Relaxed structures: BaGaAl

In BaGaAl, a fraction x of the Al atoms was replaced by Si. Every composition used one cell of 12 atoms with 4 of these sites, and the atoms and the lattice relaxed.

BaGaAl (P4/nmm), relaxed in r2SCAN:
{"group": "P4/nmm", "origin": 2, "cell": {"a": 4.493, "c": 8.282}, "sites": [["Al", "2a", 0.25, 0.75, 0], ["Ba", "2c", 0.25, 0.25, 0.6797], ["Ga", "2c", 0.25, 0.25, 0.1872]]}

BaGaAl (P4/nmm), relaxed in PBEsol:
{"group": "P4/nmm", "origin": 2, "cell": {"a": 4.456, "c": 8.067}, "sites": [["Al", "2a", 0.25, 0.75, 0], ["Ba", "2c", 0.25, 0.25, 0.6767], ["Ga", "2c", 0.25, 0.25, 0.193]]}

BaGaAl (P4/nmm), relaxed in HISS:
{"group": "P4/nmm", "origin": 2, "cell": {"a": 4.496, "c": 8.273}, "sites": [["Al", "2a", 0.25, 0.75, 0], ["Ba", "2c", 0.25, 0.25, 0.6817], ["Ga", "2c", 0.25, 0.25, 0.1879]]}

BaGaAl (P4/nmm), relaxed in HSE06:
{"group": "P4/nmm", "origin": 2, "cell": {"a": 4.512, "c": 8.287}, "sites": [["Al", "2a", 0.25, 0.75, 0], ["Ba", "2c", 0.25, 0.25, 0.6823], ["Ga", "2c", 0.25, 0.25, 0.1886]]}

Ba4Ga4Al3Si (I-42m), relaxed in PBEsol:
{"group": "I-42m", "cell": {"a": 6.301, "c": 16.101}, "sites": [["Al", "2b", 0, 0, 0.5], ["Al", "4c", 0, 0.5, 0], ["Ba", "8i", 0.2491, 0.2491, 0.8399], ["Ga", "8i", 0.2488, 0.2488, 0.0945], ["Si", "2a", 0, 0, 0]]}

Ba2Ga2AlSi (P-4m2), relaxed in r2SCAN:
{"group": "P-4m2", "cell": {"a": 4.581, "c": 7.974}, "sites": [["Al", "1b", 0.5, 0.5, 0], ["Ba", "2g", 0, 0.5, 0.3108], ["Ga", "2g", 0, 0.5, 0.8188], ["Si", "1a", 0, 0, 0]]}

Ba2Ga2AlSi (P-4m2), relaxed in PBEsol:
{"group": "P-4m2", "cell": {"a": 4.527, "c": 7.803}, "sites": [["Al", "1b", 0.5, 0.5, 0], ["Ba", "2g", 0, 0.5, 0.3137], ["Ga", "2g", 0, 0.5, 0.814], ["Si", "1a", 0, 0, 0]]}

Ba2Ga2AlSi (P-4m2), relaxed in HISS:
{"group": "P-4m2", "cell": {"a": 4.573, "c": 7.963}, "sites": [["Al", "1b", 0.5, 0.5, 0], ["Ba", "2g", 0, 0.5, 0.3085], ["Ga", "2g", 0, 0.5, 0.8184], ["Si", "1a", 0, 0, 0]]}

Ba2Ga2AlSi (P-4m2), relaxed in HSE06:
{"group": "P-4m2", "cell": {"a": 4.592, "c": 7.976}, "sites": [["Al", "1b", 0.5, 0.5, 0], ["Ba", "2g", 0, 0.5, 0.3083], ["Ga", "2g", 0, 0.5, 0.8175], ["Si", "1a", 0, 0, 0]]}

Ba4Ga4AlSi3 (I-42m), relaxed in PBEsol:
{"group": "I-42m", "cell": {"a": 6.398, "c": 15.548}, "sites": [["Al", "2b", 0, 0, 0.5], ["Ba", "8i", 0.2493, 0.2493, 0.1555], ["Ga", "8i", 0.2473, 0.2473, 0.9097], ["Si", "2a", 0, 0, 0], ["Si", "4c", 0, 0.5, 0]]}

BaGaSi (P4/nmm), relaxed in r2SCAN:
{"group": "P4/nmm", "origin": 2, "cell": {"a": 4.651, "c": 7.717}, "sites": [["Ba", "2c", 0.25, 0.25, 0.6959], ["Ga", "2c", 0.25, 0.25, 0.1723], ["Si", "2a", 0.25, 0.75, 0]]}

BaGaSi (P4/nmm), relaxed in PBEsol:
{"group": "P4/nmm", "origin": 2, "cell": {"a": 4.582, "c": 7.569}, "sites": [["Ba", "2c", 0.25, 0.25, 0.6929], ["Ga", "2c", 0.25, 0.25, 0.1767], ["Si", "2a", 0.25, 0.75, 0]]}

BaGaSi (P4/nmm), relaxed in HSE06:
{"group": "P4/nmm", "origin": 2, "cell": {"a": 4.65, "c": 7.735}, "sites": [["Ba", "2c", 0.25, 0.25, 0.6982], ["Ga", "2c", 0.25, 0.25, 0.1733], ["Si", "2a", 0.25, 0.75, 0]]}
